Relaxed structures from a DFT study of La on Hf's site in HfZrO4 (Cmmm)

They can include metastable forms and reference structures, such as a clean host or a free molecule. Learned potentials proposed many of the starting structures, and made any amorphous part.

A periodic cell (Hf11LaO48Zr12, charge +1), relaxed in DD-RSH-CAM:
72
Lattice="6.855 -6.8707 0 -6.855 -6.8707 0 0 0 -9.7154" pbc="T T T"
O -1.309 -10.348 -9.692
Hf 3.461 -10.243 -9.713
O -2.243 -6.879 -9.708
O 4.498 -6.76 -9.709
O -5.252 -6.197 -8.869
O 0.499 -12.507 -8.138
Zr 0.073 -10.218 -8.117
O -3.464 -8.907 -8.112
O 3.405 -8.923 -8.091
O -0.025 -8.217 -8.088
Zr 3.277 -6.816 -8.11
O -0.055 -5.619 -8.127
O -3.266 -4.683 -8.09
O 3.35 -4.713 -8.115
Zr 0.029 -3.553 -8.064
Zr -3.387 -6.785 -7.99
O 0.013 -1.543 -7.771
O -1.3 -10.386 -6.557
O 4.764 -6.796 -6.563
Hf -3.421 -10.281 -6.49
O 1.355 -10.276 -6.482
Hf 3.467 -10.26 -6.471
O -2.113 -6.832 -6.456
O 1.356 -3.563 -6.452
O -4.75 -6.881 -6.4
Hf 0.004 -6.86 -6.448
O 2.068 -6.85 -6.426
O -1.316 -3.53 -6.45
Hf 0.002 -0.104 -6.406
O 0.004 -12.418 -4.897
Zr 0 -10.334 -4.879
O -3.423 -8.957 -4.869
O 3.499 -8.939 -4.853
O -0.036 -8.232 -4.893
Zr -3.475 -6.832 -4.871
Zr 3.513 -6.828 -4.879
O -3.455 -4.735 -4.862
O 3.49 -4.737 -4.872
Zr -0.002 -3.49 -4.858
O 0.007 -1.369 -4.87
O -0.019 -5.597 -4.85
Hf 0.007 -13.7 -3.275
Hf -3.416 -10.284 -3.259
O -1.327 -10.309 -3.252
O 1.335 -10.285 -3.266
Hf 0.064 -6.954 -3.269
O -2.054 -6.868 -3.288
O 2.095 -6.866 -3.305
O -1.339 -3.551 -3.262
O 1.363 -3.581 -3.287
Hf 3.438 -10.268 -3.248
O -4.708 -6.822 -3.219
O 4.742 -6.827 -3.216
O 0.077 -1.536 -2.033
Zr -3.241 -6.819 -1.786
O 0.025 -12.425 -1.734
Zr 0.039 -3.554 -1.687
Zr 0.012 -10.415 -1.637
O -3.467 -8.903 -1.613
O 3.443 -8.938 -1.637
O -0.067 -8.24 -1.641
Zr 3.329 -6.816 -1.637
O -0.069 -5.628 -1.629
O -3.418 -4.752 -1.589
O 3.388 -4.712 -1.622
La -0.218 -0.501 -0.07
Hf -3.412 -10.262 -0.004
O 1.363 -10.257 -0.021
Hf -0.073 -6.949 -0.036
O 1.96 -6.878 -0.027
O 1.32 -3.361 -0.016
O -1.272 -3.248 -0.031

A periodic cell (Hf11LaO48Zr12, charge -1), relaxed in DD-RSH-CAM:
72
Lattice="6.855 -6.8707 0 -6.855 -6.8707 0 0 0 -9.7154" pbc="T T T"
Zr -0.003 -10.318 -8.079
O -3.413 -8.975 -8.092
O 3.408 -8.974 -8.092
O -0.005 -8.201 -8.085
Zr -3.375 -6.86 -8.092
Zr 3.362 -6.86 -8.092
O -0.001 -5.563 -8.1
O -3.405 -4.748 -8.102
O 3.394 -4.749 -8.101
Zr -0.002 -3.468 -8.072
O -0.001 -12.332 -7.896
O 0 -1.452 -7.828
O -1.344 -10.257 -6.464
O 1.337 -10.255 -6.463
Hf 3.425 -10.302 -6.474
O -4.735 -6.859 -6.485
Hf -0.004 -6.871 -6.469
O 4.728 -6.859 -6.488
O -1.345 -3.511 -6.461
O 1.338 -3.51 -6.458
Hf 3.423 -3.431 -6.474
Hf -0.003 -13.732 -6.435
O -2.082 -6.866 -6.45
O 2.075 -6.867 -6.447
O -0.004 -12.383 -4.859
Zr -0.004 -10.289 -4.859
O -3.468 -8.975 -4.859
O 3.465 -8.974 -4.859
O -0.006 -8.195 -4.859
Zr -3.446 -6.863 -4.859
Zr 3.443 -6.864 -4.859
O -0.006 -5.554 -4.859
O -3.467 -4.758 -4.859
O 3.463 -4.758 -4.859
Zr -0.005 -3.444 -4.86
O -0.006 -1.353 -4.859
Hf -0.003 -13.732 -3.282
O -1.344 -10.257 -3.254
O 1.338 -10.254 -3.256
O -2.082 -6.866 -3.268
O 2.075 -6.867 -3.271
O -1.345 -3.511 -3.258
O 1.338 -3.511 -3.261
Hf 3.426 -10.302 -3.245
O -4.735 -6.86 -3.234
Hf -0.004 -6.872 -3.25
O 4.728 -6.858 -3.231
Hf 3.423 -3.432 -3.245
O -0.001 -1.453 -1.891
O 0.001 -12.331 -1.822
Zr -0.002 -10.319 -1.639
O -3.414 -8.975 -1.626
O 3.408 -8.974 -1.626
O -0.005 -8.201 -1.633
Zr -3.375 -6.86 -1.627
Zr 3.363 -6.86 -1.627
O -0.001 -5.563 -1.618
O -3.405 -4.749 -1.617
O 3.393 -4.749 -1.618
Zr -0.001 -3.469 -1.647
Hf -3.428 -10.292 -0.002
O -1.332 -10.334 -0.002
O 1.326 -10.329 -0.001
Hf 3.423 -10.291 -0.001
O -4.568 -6.859 -0.001
O -2.048 -6.872 -0.002
Hf -0.005 -6.907 -0.001
O 2.037 -6.879 -0.002
O 4.557 -6.851 -0.002
O -1.324 -3.368 -0.001
O 1.319 -3.369 -0.002
La -0.007 -0.105 -0.004

A periodic cell (Hf11LaO48Zr12, net moment 1 μB), relaxed in DD-RSH-CAM:
72
Lattice="6.855 -6.8707 0 -6.855 -6.8707 0 0 0 -9.7154" pbc="T T T"
Hf -3.434 -10.277 -9.714
Hf 3.427 -10.277 -9.714
O -2.049 -6.87 -9.711
Hf -0.004 -6.875 -9.679
O 2.042 -6.87 -9.711
O -1.313 -3.335 -9.712
O 1.306 -3.335 -9.711
La -0.004 -0.329 -9.705
Zr -0.004 -10.36 -8.088
O -3.422 -8.958 -8.091
O 3.414 -8.958 -8.091
O -0.003 -8.222 -8.098
Zr -3.387 -6.838 -8.09
Zr 3.38 -6.839 -8.09
O -0.004 -5.582 -8.077
O -3.401 -4.732 -8.1
O 3.394 -4.732 -8.1
Zr -0.004 -3.505 -8.053
O -0.004 -12.374 -7.973
O -0.004 -1.487 -7.773
Hf -0.003 -13.693 -6.465
Hf -3.43 -10.285 -6.471
O -1.333 -10.277 -6.462
O 1.325 -10.277 -6.462
Hf 3.422 -10.286 -6.471
Hf -0.004 -6.938 -6.467
O -4.74 -6.842 -6.484
O 4.733 -6.842 -6.484
O -1.35 -3.531 -6.457
O 1.342 -3.53 -6.457
O -2.088 -6.874 -6.443
O 2.081 -6.874 -6.443
O -0.003 -12.41 -4.85
Zr -3.446 -6.847 -4.859
Zr 3.439 -6.846 -4.859
O -0.003 -5.574 -4.885
O -3.478 -4.748 -4.858
O 3.471 -4.748 -4.858
Zr -0.004 -3.488 -4.871
O -0.004 -1.383 -4.907
Zr -0.004 -10.321 -4.848
O -3.474 -8.962 -4.845
O 3.467 -8.962 -4.846
O -0.004 -8.215 -4.83
Hf -0.004 -0.127 -3.371
O -2.085 -6.849 -3.269
Hf -0.003 -6.827 -3.272
O 2.078 -6.85 -3.269
O -1.343 -3.535 -3.267
O 1.336 -3.536 -3.267
O -1.334 -10.285 -3.216
O 1.327 -10.283 -3.217
O -4.774 -6.822 -3.205
O 4.767 -6.823 -3.205
Hf -3.424 -3.431 -3.239
Hf 3.417 -3.431 -3.238
O -0.002 -1.499 -1.934
O -0.006 -12.331 -1.823
Zr -0.003 -3.51 -1.653
Zr -0.004 -10.122 -1.624
O -3.415 -8.959 -1.629
O 3.408 -8.959 -1.629
O -0.004 -8.145 -1.633
Zr -3.367 -6.846 -1.615
Zr 3.36 -6.846 -1.615
O -0.003 -5.566 -1.607
O -3.383 -4.738 -1.607
O 3.376 -4.738 -1.607
O -1.33 -10.312 -0.024
O 1.322 -10.315 -0.024
O -4.593 -6.817 -0.009
O 4.585 -6.818 -0.009
